Relaxed structures: KCuZrS3

Biaxial strain was applied to KCuZrS3 in the (100) plane. Positive strain is tensile. Indices refer to the conventional cell of the ordered crystal (Cmcm). The atoms and the rest of the lattice relaxed, so that the only stress is the imposed one.

KCuZrS3 (Cmcm), relaxed in LDA (SIESTA):
{"group": "Cmcm", "cell": {"a": 3.677, "b": 13.466, "c": 9.597}, "sites": [["Cu", "4c", 0, 0.4653, 0.75], ["K", "4c", 0, 0.2541, 0.25], ["S", "4c", 0, 0.0666, 0.75], ["S", "8f", 0, 0.3733, 0.5525], ["Zr", "4a", 0, 0, 0]]}

KCuZrS3 (Cmcm), -1% biaxial strain in the (100) plane, relaxed in PBE (VASP):
{"group": "Cmcm", "cell": {"a": 3.776, "b": 14.202, "c": 9.728}, "sites": [["Cu", "4c", 0, 0.4675, 0.75], ["K", "4c", 0, 0.2543, 0.25], ["S", "4c", 0, 0.065, 0.75], ["S", "8f", 0, 0.3795, 0.5534], ["Zr", "4a", 0, 0, 0]]}

KCuZrS3 (Cmcm), -1% biaxial strain in the (100) plane, relaxed in LDA (SIESTA):
{"group": "Cmcm", "cell": {"a": 3.692, "b": 13.332, "c": 9.502}, "sites": [["Cu", "4c", 0, 0.4662, 0.75], ["K", "4c", 0, 0.2536, 0.25], ["S", "4c", 0, 0.068, 0.75], ["S", "8f", 0, 0.3723, 0.5521], ["Zr", "4a", 0, 0, 0]]}

KCuZrS3 (Cmcm), +1% biaxial strain in the (100) plane, relaxed in PBE (VASP):
{"group": "Cmcm", "cell": {"a": 3.755, "b": 14.489, "c": 9.924}, "sites": [["Cu", "4c", 0, 0.4673, 0.75], ["K", "4c", 0, 0.2548, 0.25], ["S", "4c", 0, 0.0633, 0.75], ["S", "8f", 0, 0.3818, 0.5547], ["Zr", "4a", 0, 0, 0]]}

KCuZrS3 (Cmcm), +1% biaxial strain in the (100) plane, relaxed in LDA (SIESTA):
{"group": "Cmcm", "cell": {"a": 3.663, "b": 13.601, "c": 9.694}, "sites": [["Cu", "4c", 0, 0.4649, 0.75], ["K", "4c", 0, 0.2541, 0.25], ["S", "4c", 0, 0.0656, 0.75], ["S", "8f", 0, 0.3744, 0.5531], ["Zr", "4a", 0, 0, 0]]}

KCuZrS3 (Cmcm), +2% biaxial strain in the (100) plane, relaxed in PBE (VASP):
{"group": "Cmcm", "cell": {"a": 3.746, "b": 14.632, "c": 10.023}, "sites": [["Cu", "4c", 0, 0.4675, 0.75], ["K", "4c", 0, 0.255, 0.25], ["S", "4c", 0, 0.0627, 0.75], ["S", "8f", 0, 0.3831, 0.5555], ["Zr", "4a", 0, 0, 0]]}

KCuZrS3 (Cmcm), +2% biaxial strain in the (100) plane, relaxed in LDA (SIESTA):
{"group": "Cmcm", "cell": {"a": 3.652, "b": 13.736, "c": 9.79}, "sites": [["Cu", "4c", 0, 0.4646, 0.75], ["K", "4c", 0, 0.2545, 0.25], ["S", "4c", 0, 0.0647, 0.75], ["S", "8f", 0, 0.3755, 0.5538], ["Zr", "4a", 0, 0, 0]]}

KCuZrS3 (Cmcm), +2% biaxial strain in the (100) plane, other dimensions held, relaxed in PBE (VASP):
{"group": "Cmcm", "cell": {"a": 3.766, "b": 14.632, "c": 10.023}, "sites": [["Cu", "4c", 0, 0.4679, 0.75], ["K", "4c", 0, 0.2549, 0.25], ["S", "4c", 0, 0.0626, 0.75], ["S", "8f", 0, 0.3834, 0.5555], ["Zr", "4a", 0, 0, 0]]}

KCuZrS3 (Cmcm), +2% biaxial strain in the (100) plane, other dimensions held, relaxed in LDA (SIESTA):
{"group": "Cmcm", "cell": {"a": 3.677, "b": 13.736, "c": 9.79}, "sites": [["Cu", "4c", 0, 0.4654, 0.75], ["K", "4c", 0, 0.2543, 0.25], ["S", "4c", 0, 0.0648, 0.75], ["S", "8f", 0, 0.3761, 0.5539], ["Zr", "4a", 0, 0, 0]]}
